Hexagonal K3VGe2O7 from first principles

The starting structure is that of K3ScSi2O7 (P63/mmc), with Sc replaced by V, and Si replaced by Ge.

Method
VASP relaxed the atoms and the lattice in PBE+U, with PBE PAW potentials (O, K_sv, V_pv, Ge_d), a 520 eV cutoff, Gaussian smearing of 0.05 eV, U = 3.25 eV on V d and 5×5×2 k-points along the computed cell's own vectors. r2SCAN was run once at that geometry, with no U, from the same starting spins. The spins are collinear and spin–orbit coupling is left out, so no moment has an orbital part. An atom's moment is the part within a sphere round it, so the atoms' moments needn't add up to the cell's. In a test, such moments on V to Ni lay typically 0.2 to 0.4 μB from measured ordered moments. In a test, a search of spin orders like the one below ended with antiparallel spins for three in four known antiferromagnets, and with parallel ones for seven in eight ferromagnets.

Computing times, on virtual CPUs of a shared Intel Xeon server
Method | k-points | Work | Runs | Total CPU time
PBE+U (VASP) | 5×5×2 | 1 cell of 26 atoms, relaxed | 3 | 74 min
r2SCAN (VASP) | 5×5×2 | 1 cell of 26 atoms, fixed geometry | 1 | 92 min
A total includes any relaxation, mostly from another method's geometry, and further runs for band edges, spin states, other properties or references, whose cells and meshes can differ.

A machine-learned potential finds that the relaxed structure, once disturbed, distorts and gains about 12 meV per atom or more. The PBE+U formation energy is against the pure elements, each relaxed by the same method but with no U on V. It includes the fitted corrections of Wang et al. (2021) that the Materials Project uses: −0.687 eV for each O and −1.700 eV for each V. In a test on known compounds, such values lay typically 0.05 eV per atom from measured enthalpies, and over 0.18 in one case of ten. It doesn't show whether the crystal is stable against other compounds.

Structure
The crystal is hexagonal (P63/mmc). Its 26-atom cell in extended XYZ format, in Å:
26
Lattice="5.758 0 0 -2.879 4.9866 0 0 0 14.3132" pbc="T T T"
O -1.458 4.166 13.037
O 0 1.641 8.433
O 1.421 0.82 1.276
O 2.879 3.346 5.88
O 4.337 0.82 5.88
O 4.337 0.82 1.276
O -1.458 4.166 8.433
O 2.879 3.346 1.276
O 0 1.641 13.037
O 1.421 0.82 5.88
O 1.458 4.166 8.433
O 1.458 4.166 13.037
O 0 3.324 10.735
O 2.879 1.662 3.578
K 2.879 1.662 13.018
K 0 0 10.735
K 0 3.324 1.295
K 2.879 1.662 8.452
K 0 3.324 5.861
K 0 0 3.578
V 0 0 0
V 0 0 7.157
Ge 2.879 1.662 1.78
Ge 0 3.324 12.533
Ge 0 3.324 8.937
Ge 2.879 1.662 5.376

Spin moments in μB, in the same order of atoms:
PBE+U: 0.00 0.00 0.00 0.00 0.00 0.00 0.00 0.00 0.00 0.00 0.00 0.00 0.00 0.00 0.00 0.00 0.00 0.00 0.00 0.00 1.88 1.88 0.00 0.00 0.00 0.00
r2SCAN: −0.01 −0.01 −0.01 −0.01 −0.01 −0.01 −0.01 −0.01 −0.01 −0.01 −0.01 −0.01 0.00 0.00 0.00 0.00 0.00 0.00 0.00 0.00 1.90 1.90 0.01 0.01 0.01 0.01

Results
Net spin moment of the 26-atom cell: PBE+U gives 4.00 μB, r2SCAN gives 4.00 μB
Formation energy: PBE+U gives −2.172 eV/atom
Volume: PBE+U gives 15.81 Å³ per atom

In PBE+U the state given has parallel spins, and a gap at the computed k-points. Its spins started with sizes of 3 μB on V. The crystal was first relaxed from a start with parallel spins, and one other pattern of signs was then tried at that geometry. The first state is the one given. The other had antiparallel spins that cancel, and lay within 1 meV per atom of V of it, above or below. So small a difference leaves the true order open. The relaxation kept the symmetry of the atoms and their starting spins. Any distortions of under 0.02 Å were then averaged out.